Relaxed structures: Ti6Fe5Al

Hydrostatic pressure was applied to Ti6Fe5Al. The atoms and the lattice relaxed at each pressure.

Ti6Fe5Al (Immm), relaxed in r2SCAN (VASP):
{"group": "Immm", "cell": {"a": 4.202, "b": 5.983, "c": 12.598}, "sites": [["Al", "2c", 0, 0, 0.5], ["Fe", "2b", 0, 0.5, 0.5], ["Fe", "4i", 0, 0, 0.1679], ["Fe", "4j", 0, 0.5, 0.1635], ["Ti", "4g", 0, 0.2372, 0], ["Ti", "8l", 0, 0.2553, 0.3288]]}

Ti6Fe5Al (Immm), at 4 GPa, relaxed in r2SCAN (VASP):
{"group": "Immm", "cell": {"a": 4.174, "b": 5.942, "c": 12.513}, "sites": [["Al", "2c", 0, 0, 0.5], ["Fe", "2b", 0, 0.5, 0.5], ["Fe", "4i", 0, 0, 0.1679], ["Fe", "4j", 0, 0.5, 0.1633], ["Ti", "4g", 0, 0.2375, 0], ["Ti", "8l", 0, 0.2552, 0.3289]]}

Ti6Fe5Al (Immm), at 4 GPa, relaxed in PBEsol (VASP):
{"group": "Immm", "cell": {"a": 4.134, "b": 5.912, "c": 12.393}, "sites": [["Al", "2c", 0, 0, 0.5], ["Fe", "2b", 0, 0.5, 0.5], ["Fe", "4i", 0, 0, 0.1685], ["Fe", "4j", 0, 0.5, 0.1626], ["Ti", "4g", 0, 0.2364, 0], ["Ti", "8l", 0, 0.2557, 0.3286]]}

Ti6Fe5Al (Immm), at 8 GPa, relaxed in r2SCAN (VASP):
{"group": "Immm", "cell": {"a": 4.147, "b": 5.904, "c": 12.435}, "sites": [["Al", "2c", 0, 0, 0.5], ["Fe", "2b", 0, 0.5, 0.5], ["Fe", "4i", 0, 0, 0.1679], ["Fe", "4j", 0, 0.5, 0.1632], ["Ti", "4g", 0, 0.2377, 0], ["Ti", "8l", 0, 0.2551, 0.3289]]}

Ti6Fe5Al (Immm), at 8 GPa, relaxed in PBEsol (VASP):
{"group": "Immm", "cell": {"a": 4.108, "b": 5.874, "c": 12.317}, "sites": [["Al", "2c", 0, 0, 0.5], ["Fe", "2b", 0, 0.5, 0.5], ["Fe", "4i", 0, 0, 0.1685], ["Fe", "4j", 0, 0.5, 0.1625], ["Ti", "4g", 0, 0.2367, 0], ["Ti", "8l", 0, 0.2556, 0.3287]]}

Ti6Fe5Al (Immm), at 12 GPa, relaxed in r2SCAN (VASP):
{"group": "Immm", "cell": {"a": 4.123, "b": 5.868, "c": 12.365}, "sites": [["Al", "2c", 0, 0, 0.5], ["Fe", "2b", 0, 0.5, 0.5], ["Fe", "4i", 0, 0, 0.1679], ["Fe", "4j", 0, 0.5, 0.1631], ["Ti", "4g", 0, 0.2378, 0], ["Ti", "8l", 0, 0.2551, 0.329]]}

Ti6Fe5Al (Immm), at 12 GPa, relaxed in PBEsol (VASP):
{"group": "Immm", "cell": {"a": 4.085, "b": 5.84, "c": 12.246}, "sites": [["Al", "2c", 0, 0, 0.5], ["Fe", "2b", 0, 0.5, 0.5], ["Fe", "4i", 0, 0, 0.1685], ["Fe", "4j", 0, 0.5, 0.1624], ["Ti", "4g", 0, 0.2369, 0], ["Ti", "8l", 0, 0.2556, 0.3288]]}
